Relaxed structures: NaBr

In NaBr, every Na atom was replaced by Li, K or Rb. Each began in the structure of NaBr, and the atoms and the lattice relaxed within its symmetry.

NaBr (Fm-3m), relaxed in SCAN (VASP):
{"group": "Fm-3m", "cell": {"a": 5.9}, "sites": [["Br", "4b", 0, 0, 0.5], ["Na", "4a", 0, 0, 0]]}

LiBr (Fm-3m), relaxed in r2SCAN (VASP):
{"group": "Fm-3m", "cell": {"a": 5.457}, "sites": [["Br", "4b", 0, 0, 0.5], ["Li", "4a", 0, 0, 0]]}

LiBr (Fm-3m), relaxed in SCAN (VASP):
{"group": "Fm-3m", "cell": {"a": 5.447}, "sites": [["Br", "4b", 0, 0, 0.5], ["Li", "4a", 0, 0, 0]]}

LiBr (Fm-3m), relaxed in optB88-vdW (CP2K):
{"group": "Fm-3m", "cell": {"a": 5.484}, "sites": [["Br", "4b", 0, 0, 0.5], ["Li", "4a", 0, 0, 0]]}

KBr (Fm-3m), relaxed in PBE+D3(BJ) (GPAW):
{"group": "Fm-3m", "cell": {"a": 6.55}, "sites": [["Br", "4b", 0, 0, 0.5], ["K", "4a", 0, 0, 0]]}

KBr (Fm-3m), relaxed in optB88-vdW (CP2K):
{"group": "Fm-3m", "cell": {"a": 6.566}, "sites": [["Br", "4b", 0, 0, 0.5], ["K", "4a", 0, 0, 0]]}

RbBr (Fm-3m), relaxed in PBE+D3(BJ) (GPAW):
{"group": "Fm-3m", "cell": {"a": 6.888}, "sites": [["Br", "4b", 0, 0, 0.5], ["Rb", "4a", 0, 0, 0]]}
